Relaxed structures: LiInS2

Shear strain was applied to LiInS2 between [100] and [010]. The strain is the decrease of the right angle between them, in hundredths of a radian. Only the atoms relaxed in the strained cells.

LiInS2 (Pna21), relaxed in PBE:
{"group": "Pna2_1", "cell": {"a": 6.989, "b": 8.154, "c": 6.579}, "sites": [["In", "4a", 0.081, 0.8743, 0.5646], ["Li", "4a", 0.0858, 0.3758, 0.5664], ["S", "4a", 0.0811, 0.8715, 0.1843], ["S", "4a", 0.0828, 0.3776, 0.1918]]}

LiInS2 (Pna21), +0.75% shear strain between [100] and [010], relaxed in PBE:
{"group": "P2_1", "cell": {"a": 6.989, "b": 6.579, "c": 8.154, "beta": 90.43}, "sites": [["In", "2a", 0.0807, 0.0644, 0.1257], ["In", "2a", 0.4186, 0.5648, 0.6256], ["Li", "2a", 0.0861, 0.0664, 0.6244], ["Li", "2a", 0.4146, 0.5664, 0.1241], ["S", "2a", 0.0815, 0.6842, 0.1294], ["S", "2a", 0.0824, 0.6919, 0.6229], ["S", "2a", 0.4167, 0.1918, 0.1219], ["S", "2a", 0.4192, 0.1845, 0.6276]]}

LiInS2 (Pna21), +1.5% shear strain between [100] and [010], relaxed in PBE:
{"group": "P2_1", "cell": {"a": 6.989, "b": 6.579, "c": 8.154, "beta": 90.86}, "sites": [["In", "2a", 0.0803, 0.0643, 0.1258], ["In", "2a", 0.4183, 0.565, 0.6255], ["Li", "2a", 0.0865, 0.0663, 0.6246], ["Li", "2a", 0.4149, 0.5665, 0.1239], ["S", "2a", 0.0819, 0.684, 0.1303], ["S", "2a", 0.082, 0.6919, 0.6235], ["S", "2a", 0.4163, 0.1918, 0.1214], ["S", "2a", 0.4196, 0.1847, 0.6267]]}

LiInS2 (Pna21), +2.25% shear strain between [100] and [010], relaxed in PBE:
{"group": "P2_1", "cell": {"a": 6.989, "b": 6.579, "c": 8.155, "beta": 91.29}, "sites": [["In", "2a", 0.08, 0.0641, 0.1259], ["In", "2a", 0.418, 0.5651, 0.6254], ["Li", "2a", 0.0868, 0.0663, 0.6247], ["Li", "2a", 0.4153, 0.5665, 0.1238], ["S", "2a", 0.0816, 0.6919, 0.624], ["S", "2a", 0.0823, 0.6838, 0.1311], ["S", "2a", 0.4158, 0.1917, 0.1208], ["S", "2a", 0.4199, 0.1849, 0.6258]]}
